Crystal record: NaLaHfZrO6 (Cm)

NaLaHfZrO6 was built from NaLaZr2O6 (P4/mmm; itself made from SrTiO3 by substitution) by relaxing it anew from a structure of space group Imm2, then replacing 50% of the Zr by Hf in an ordered pattern.

Method
The geometry is from r2SCAN (VASP, 520 eV cutoff) under symmetry constraints. Values from PBEsol (VASP) and the machine-learned potential SevenNet-0 follow a separate relaxation.

Computing times, on virtual CPUs of a shared server
Method | k-points | One run
r2SCAN (VASP) | 6×6×6 | not given
r2SCAN (GPAW) | 6×6×6 | 23 min on 8 CPUs
PBEsol (VASP) | 6×6×6 | not given
mBJ (VASP) | 6×6×6 | not given
SevenNet-0 | n/a | under 1 s on 1 CPU
One run is the wall time to compute the 10-atom cell from scratch, at fixed geometry with those k-points, plus any analysis of its bands, orbitals and charges, which differs between methods.

Properties
Property | Method and value
Band gap (eV) | r2SCAN gives 4.44, PBEsol gives 3.92
Formation energy (eV/atom) | r2SCAN gives −3.566, PBEsol gives −3.327, SevenNet-0 gives −3.237
Volume per atom (Å³) | r2SCAN gives 13.33, PBEsol gives 13.20, SevenNet-0 gives 13.69
Harmonic-mean electron mass (m_e) | r2SCAN gives 0.985, PBEsol gives 1.058

In r2SCAN the gap is indirect; the valence edge is mainly O p; the conduction edge is mainly Zr d and Hf d.

Stability
At 0 K, SevenNet-0 finds it unstable, with imaginary vibration at the zone centre (down to 41i cm⁻¹).

Structure
data_NaLaHfZrO6
_symmetry_space_group_name_H-M 'Cm'
_symmetry_Int_Tables_number 8
_cell_length_a 9.876
_cell_length_b 5.776
_cell_length_c 5.728
_cell_angle_alpha 90
_cell_angle_beta 125.34
_cell_angle_gamma 90
loop_
_atom_site_label
_atom_site_fract_x
_atom_site_fract_y
_atom_site_fract_z
O1 0.1961 0.2583 0.9506
O2 0.3043 0.244 0.5623
O3 0.9985 0 0.0892
O4 0.502 0 0.3949
Na1 0.0001 0 0.5138
Hf1 0.7517 0 0.7496
Zr1 0.2476 0 0.2458
La1 0.4996 0 0.981